ScAlN2O8 (C2)

This crystal was derived from GaAlN2O8 (C2; itself made from GaPO4 by substitution) by replacing Ga by Sc.

How was it computed?
We optimised the atoms and lattice with plane-wave PBE in Quantum ESPRESSO, keeping the symmetry. We then ran the hybrid B3LYP (VASP) on the result. For comparison we relaxed it with the machine-learned potential SevenNet-l3i5.

Computing times, on virtual CPUs of a shared server
Method | k-points | One run
PBE (Quantum ESPRESSO) | 5×5×4 | 2.4 min on 4 CPUs
SCAN (VASP) | 5×5×4 | not given
B3LYP (VASP) | 3×3×2 | not given
SevenNet-l3i5 | n/a | 1.2 s on 1 CPU
One run is the wall time to compute the 12-atom cell from scratch, at fixed geometry with those k-points, plus any analysis of its bands, orbitals and charges, which differs between methods.

The B3LYP k-mesh misses a band edge, which was reached by a step of 0.21 eV along the PBE bands.

Where are the atoms?
data_ScAlN2O8
_symmetry_space_group_name_H-M 'C2'
_symmetry_Int_Tables_number 5
_cell_length_a 5.726
_cell_length_b 6.55
_cell_length_c 7.084
_cell_angle_alpha 90
_cell_angle_beta 91.42
_cell_angle_gamma 90
loop_
_atom_site_label
_atom_site_fract_x
_atom_site_fract_y
_atom_site_fract_z
N1 0.1466 0.4949 0.2671
O1 0.3014 0.499 0.4189
O2 0.2581 0.4896 0.0884
O3 0.007 0.33 0.2705
O4 0.0199 0.6744 0.2755
Al1 0 0.7994 0.5
Sc1 0 0.2248 0

Sc has 6 O at 2.04 to 2.35 Å; Al has 4 O at 1.80 to 1.82 Å; N has 4 O at 1.34 to 1.43 Å.

What does the calculation predict?
Band gap (eV): PBE gives 3.93, B3LYP gives 6.15
Formation energy (eV/atom): PBE gives −1.124
Volume per atom (Å³): PBE gives 11.07, SevenNet-l3i5 gives 11.58
Bulk modulus (GPa): SevenNet-l3i5 gives 27

In PBE the gap is direct; the valence edge is mainly O p; the conduction edge is mainly Sc d.

What is known of its stability?
At 0 K, SevenNet-l3i5 finds it unstable, with imaginary vibration in a supercell of 48 atoms (down to 76i cm⁻¹).